Relaxed structures: MgCd7Se6Te2

One point defect at a time was put into MgCd7Se6Te2: Cd-on-Te antisite; Li interstitial. The perfect cell has 32 atoms. Its lattice was held, and the atoms relaxed.

MgCd7Se6Te2 (C2), relaxed in r2SCAN:
{"group": "C2", "cell": {"a": 13.894, "b": 6.215, "c": 12.41, "beta": 116.45}, "sites": [["Cd", "2b", 0, 0.2828, 0.5], ["Cd", "4c", 0.0041, 0.7395, 0.7641], ["Cd", "4c", 0.2497, 0.2436, 0.8788], ["Cd", "4c", 0.2498, 0.2556, 0.3599], ["Mg", "2a", 0, 0.2421, 0], ["Se", "4c", 0.1209, 0.4939, 0.1736], ["Se", "4c", 0.124, 0.0046, 0.9431], ["Se", "4c", 0.1266, 0.5001, 0.6972], ["Te", "4c", 0.1234, 0.0002, 0.4343]]}

A neutral Cd-on-Te antisite in MgCd7Se6Te2 (C2), 32-atom cell, relaxed in r2SCAN:
32
Lattice="-6.9468 -3.1076 -0.0092 -1.4041 3.1076 -11.1128 6.9468 -9.3228 0.0092" pbc="T T T"
Mg -1.466 -7.712 -11.053
Mg -1.425 -1.672 -11.1
Se 3.533 -6.209 -10.491
Se -3.467 -3.103 -10.418
Cd 1.502 -4.644 -9.752
Cd -5.54 -1.504 -9.842
Se -0.63 -0.028 -9.263
Se -0.557 -6.248 -9.125
Cd -2.669 1.522 -8.467
Cd -2.495 -4.606 -8.381
Se -4.806 0.07 -7.842
Se 2.406 -3.13 -7.726
Cd 0.799 -1.066 -7.259
Cd 0.07 -7.789 -7.028
Te -1.628 -2.813 -6.325
Cd -4.291 -1.943 -6.199
Te 4.974 -6.417 -6.084
Cd 2.854 -4.557 -5.486
Te 0.654 -6.196 -4.782
Cd -6.43 -3.029 -4.715
Cd -1.564 -4.556 -4.094
Se 3.119 -9.648 -3.55
Cd 5.215 -8.051 -3.608
Se -3.705 -6.021 -3.4
Cd 1.285 -7.953 -2.654
Cd 1.032 -1.528 -2.459
Se -0.905 -9.32 -1.877
Se -0.873 -3.232 -1.876
Cd -2.961 -7.664 -1.375
Cd -2.902 -1.555 -1.395
Se 2.007 -6.248 -0.671
Se -5.006 -2.994 -0.621

A neutral Cd-on-Te antisite in MgCd7Se6Te2 (C2), 32-atom cell, relaxed in PBEsol (doubtful: it relaxed to a cell whose proportions differ from the given one's by over 8%):
32
Lattice="-6.8913 -3.0834 -0.0078 -1.3908 3.0834 -11.0161 6.8913 -9.2502 0.0078" pbc="T T T"
Mg -1.456 -7.652 -10.966
Mg -1.411 -1.672 -10.996
Se 3.494 -6.174 -10.402
Se -3.459 -3.09 -10.32
Cd 1.497 -4.605 -9.664
Cd -5.5 -1.492 -9.735
Se -0.629 -0.024 -9.159
Se -0.55 -6.184 -9.038
Cd -2.658 1.509 -8.389
Cd -2.479 -4.559 -8.294
Se -4.772 0.067 -7.752
Se 2.386 -3.101 -7.656
Cd 0.811 -1.041 -7.177
Cd 0.066 -7.721 -6.968
Te -1.599 -2.773 -6.272
Cd -4.249 -1.931 -6.118
Te 4.927 -6.354 -6.041
Cd 2.828 -4.521 -5.443
Te 0.65 -6.144 -4.743
Cd -6.386 -3.007 -4.646
Cd -1.542 -4.512 -4.072
Cd 5.147 -7.974 -3.609
Se 3.086 -9.588 -3.544
Se -3.657 -5.978 -3.378
Cd 1.273 -7.898 -2.647
Cd 1.061 -1.548 -2.427
Se -0.906 -9.242 -1.887
Se -0.863 -3.202 -1.869
Cd -2.939 -7.607 -1.367
Cd -2.871 -1.538 -1.398
Se 2.003 -6.219 -0.68
Se -4.947 -2.978 -0.618

A neutral Li interstitial in MgCd7Se6Te2 (C2), 32-atom cell, relaxed in r2SCAN:
33
Lattice="-6.9468 -3.1076 -0.0092 -1.4041 3.1076 -11.1128 6.9468 -9.3228 0.0092" pbc="T T T"
Mg -1.411 -1.639 -11.056
Se 3.525 -6.207 -10.468
Se -3.445 -3.081 -10.404
Cd 1.394 -4.79 -9.742
Cd -5.563 -1.604 -9.734
Se -0.709 -6.319 -9.19
Se -0.683 -0.068 -9.149
Cd -2.766 -4.785 -8.475
Cd -2.78 1.429 -8.535
Se 2.091 -3.156 -7.764
Se -4.837 -0.022 -7.718
Cd 0.056 -7.791 -7.135
Cd 0.062 -1.578 -7.109
Te -2.089 -3.17 -6.275
Te 4.841 -6.3 -6.227
Cd 2.745 -4.465 -5.598
Cd -4.165 -1.407 -5.565
Te 0.702 -6.286 -4.8
Te -6.189 -3.219 -4.825
Li -1.446 -7.873 -3.968
Cd 5.504 -7.95 -3.973
Cd -1.456 -4.602 -3.967
Se -3.44 -6.328 -3.353
Se 3.443 -9.442 -3.332
Cd 1.471 -7.889 -2.554
Cd 1.404 -1.684 -2.572
Se -0.746 -9.374 -1.98
Se -0.675 -3.199 -1.886
Cd -2.774 -1.668 -1.3
Cd -2.858 -7.849 -1.167
Se 2.003 -6.241 -0.565
Se -4.904 -3.115 -0.624
Mg 0.006 -10.959 -0.027

A neutral Li interstitial in MgCd7Se6Te2 (C2), 32-atom cell, relaxed in PBEsol (doubtful: it relaxed to a cell whose proportions differ from the given one's by over 8%):
33
Lattice="-6.8913 -3.0834 -0.0078 -1.3908 3.0834 -11.0161 6.8913 -9.2502 0.0078" pbc="T T T"
Mg -1.396 -1.636 -10.961
Se 3.484 -6.172 -10.373
Se -3.43 -3.075 -10.312
Cd 1.384 -4.752 -9.651
Cd -5.513 -1.597 -9.638
Se -0.699 -6.261 -9.087
Se -0.674 -0.065 -9.058
Cd -2.763 1.406 -8.461
Cd -2.746 -4.748 -8.393
Se 2.071 -3.128 -7.692
Se -4.802 -0.026 -7.64
Cd 0.054 -7.732 -7.056
Cd 0.058 -1.567 -7.036
Te 4.8 -6.256 -6.187
Te -2.075 -3.144 -6.217
Cd 2.745 -4.426 -5.551
Cd -4.129 -1.4 -5.509
Te 0.711 -6.223 -4.764
Te -6.146 -3.182 -4.783
Cd 5.457 -7.866 -3.942
Li -1.431 -7.804 -3.943
Cd -1.439 -4.579 -3.939
Se 3.419 -9.361 -3.307
Se -3.424 -6.262 -3.325
Cd 1.382 -1.659 -2.557
Cd 1.451 -7.825 -2.55
Se -0.734 -9.295 -1.963
Se -0.672 -3.169 -1.884
Cd -2.751 -1.654 -1.298
Cd -2.832 -7.789 -1.18
Se 2.004 -6.207 -0.57
Se -4.845 -3.105 -0.617
Mg 0.013 -10.884 -0.015
